Ta3Co2Cu (P-3m1)

This crystal was derived from Ti3Co2Cu (P-3m1; itself made from TiCo by substitution) by replacing Ti by Ta.

How was it computed?
The geometry is from r2SCAN (our DFT code, 500 eV cutoff) under symmetry constraints. Single-point runs followed with the hybrid HSE06 (VASP). Values from PBEsol (our DFT code) follow a separate relaxation.

Computing times, on virtual CPUs of a shared AMD EPYC server
Method | k-points | One run
r2SCAN (our DFT code) | 11×11×8 | 61 s on 1 CPU
PBEsol (our DFT code) | 11×11×8 | 40 s on 1 CPU
MS1 (VASP) | 11×11×8 | not given
r2SCAN+rVV10 (our DFT code) | 11×11×8 | 43 s on 1 CPU
HSE06 (VASP) | 10×10×6 | not given
PBEsol+DMFT (w2dynamics) | 12×12×8 | not given
One run is the wall time to compute the 6-atom cell from scratch, at fixed geometry with those k-points, plus any analysis of its bands, orbitals and charges, which differs between methods. HSE06 (VASP) takes its exact exchange from every second k-point along each axis. DMFT's k-points and times are for primitive cells, which can have fewer atoms, and one run covers its bands and all the iterations of its loop.

The properties listed below are for a state with no moment on Co. HSE06 tends to make a metal's bands too wide and its moments too large, so a GGA is often nearer to measurement. The density of states is a broadened average over interpolated bands, and can be 20% or more from the value at the Fermi level itself.

Where are the atoms?
The crystal is trigonal (P-3m1). Its primitive cell in POSCAR format:
Ta3Co2Cu
1.0
4.3208 0 0
-2.1604 3.7419 0
0 0 5.2741
Ta Co Cu
3 2 1
Direct
0.3333 0.6667 0.2667
0.6667 0.3333 0.7333
0 0 0.5
0.6667 0.3333 0.2368
0.3333 0.6667 0.7632
0 0 0

What does the calculation predict?
Formation energy (eV/atom): r2SCAN gives 0.053, PBEsol gives −0.052
Volume per atom (Å³): r2SCAN gives 14.21, PBEsol gives 14.02
Bulk modulus (GPa): PBEsol gives 218
Density of states at E_F (states/eV per atom): r2SCAN gives 0.75, HSE06 gives 0.53, PBEsol gives 0.78
Shear modulus (GPa): PBEsol gives 54
Debye temperature from elasticity (K): PBEsol gives 271

It has no band gap in r2SCAN, and the states at the Fermi level are mainly Ta d and Co d. It has none in HSE06 either. The machine-learned potential PET-OMat-S disagrees on the shear modulus, giving 35 GPa. The hybrid HSE06 in our DFT code has no result, as its electronic state failed the program's own checks. Dynamical mean-field theory (PBEsol+DMFT in w2dynamics; U = 7.3 eV and J = 0.88 eV on Co d) describes the paramagnet at 600 K. Such results depend on U and J. The paramagnet is a Fermi liquid. It has a mass enhancement of 1.2 and no large unscreened d moment.

What is known of its stability?
At 0 K, r2SCAN finds no imaginary vibration at the zone centre. In r2SCAN it is unstable against its elements.